Computed properties of Mo3PtSe4Te4 (R3m)

This crystal was modelled from Re3PtS4Te4 (R3m; itself made from ReSTe by substitution) by replacing Re by Mo, then replacing S by Se.

How was it computed?
The geometry is from r2SCAN (VASP, 450 eV cutoff) under symmetry constraints. Single-point runs followed with the hybrid HSE06 (VASP). Values from PBEsol (Quantum ESPRESSO) and the machine-learned potential PET-MAD-S 1.6 follow a separate relaxation.

Computing times, on virtual CPUs of a shared Intel Xeon server
Method | k-points | One run
r2SCAN (VASP) | 5×5×5 | not given
r2SCAN (GPAW) | 5×5×5 | 9.1 min on 8 CPUs
PBEsol (Quantum ESPRESSO) | 5×5×5 | not given
MVS (VASP) | 5×5×5 | not given
HSE06 (VASP) | 6×6×6 | not given
PET-MAD-S 1.6 | n/a | under 1 s on 1 CPU
One run is the wall time to compute the 12-atom cell from scratch, at fixed geometry with those k-points, plus any analysis of its bands, orbitals and charges, which differs between methods. HSE06 (VASP) takes its exact exchange from every second k-point along each axis.

HSE06 tends to make a metal's bands too wide and its moments too large, so a GGA is often nearer to measurement. The density of states is a broadened average over interpolated bands, and can be 20% or more from the value at the Fermi level itself. The k-mesh alone can make changes of about 3% in the density of states, so its trend here is hardly resolved.

Where are the atoms?
The crystal is trigonal (R3m). Its primitive cell in extended XYZ format, in Å:
12
Lattice="3.6448 2.1043 6.239 -3.6448 2.1043 6.239 0 -4.2086 6.239" pbc="T T T"
Se 0 0 16.225
Se 1.692 -0.977 13.247
Se 0 1.954 13.247
Se -1.692 -0.977 13.247
Te 1.918 1.107 10.17
Te 0 -2.215 10.17
Te -1.918 1.107 10.17
Te 0 0 6.943
Mo -2.228 1.286 5.598
Mo 0 -2.573 5.598
Mo 2.228 1.286 5.598
Pt 0 0 2.087

What does the calculation predict?
Formation energy (eV/atom): r2SCAN gives −0.442, PBEsol gives −0.397, PET-MAD-S 1.6 gives −0.478
Volume per atom (Å³): r2SCAN gives 23.93, PBEsol gives 22.64, PET-MAD-S 1.6 gives 23.40
Bulk modulus (GPa): PET-MAD-S 1.6 gives 63
Density of states within 0.4 eV of E_F (states/eV per atom): r2SCAN gives 0.32, HSE06 gives 0.19, PBEsol gives 0.37

It has no band gap in r2SCAN, and the states at the Fermi level are mainly Te p and Mo d. It has none in HSE06 either.

What is known of its stability?
At 0 K, PET-MAD-S 1.6 finds no imaginary vibration at the zone centre.